Relaxed structures: SrCN2

In SrCN2, every N atom was replaced by P or As. Each began in the structure of SrCN2, and the atoms and the lattice relaxed within its symmetry.

SrCP2 (R-3m), relaxed in PBEsol (VASP):
{"group": "R-3m", "cell": {"a": 4.881, "c": 17.355}, "sites": [["C", "3a", 0, 0, 0], ["P", "6c", 0, 0, 0.0947], ["Sr", "3b", 0, 0, 0.5]]}

SrCP2 (R-3m), relaxed in LDA (GPAW):
{"group": "R-3m", "cell": {"a": 4.806, "c": 17.266}, "sites": [["C", "3a", 0, 0, 0], ["P", "6c", 0, 0, 0.0949], ["Sr", "3b", 0, 0, 0.5]]}

SrCAs2 (R-3m), relaxed in PBEsol (VASP):
{"group": "R-3m", "cell": {"a": 5.06, "c": 17.906}, "sites": [["As", "6c", 0, 0, 0.0987], ["C", "3a", 0, 0, 0], ["Sr", "3b", 0, 0, 0.5]]}

SrCAs2 (R-3m), relaxed in LDA (GPAW):
{"group": "R-3m", "cell": {"a": 4.971, "c": 17.811}, "sites": [["As", "6c", 0, 0, 0.0986], ["C", "3a", 0, 0, 0], ["Sr", "3b", 0, 0, 0.5]]}
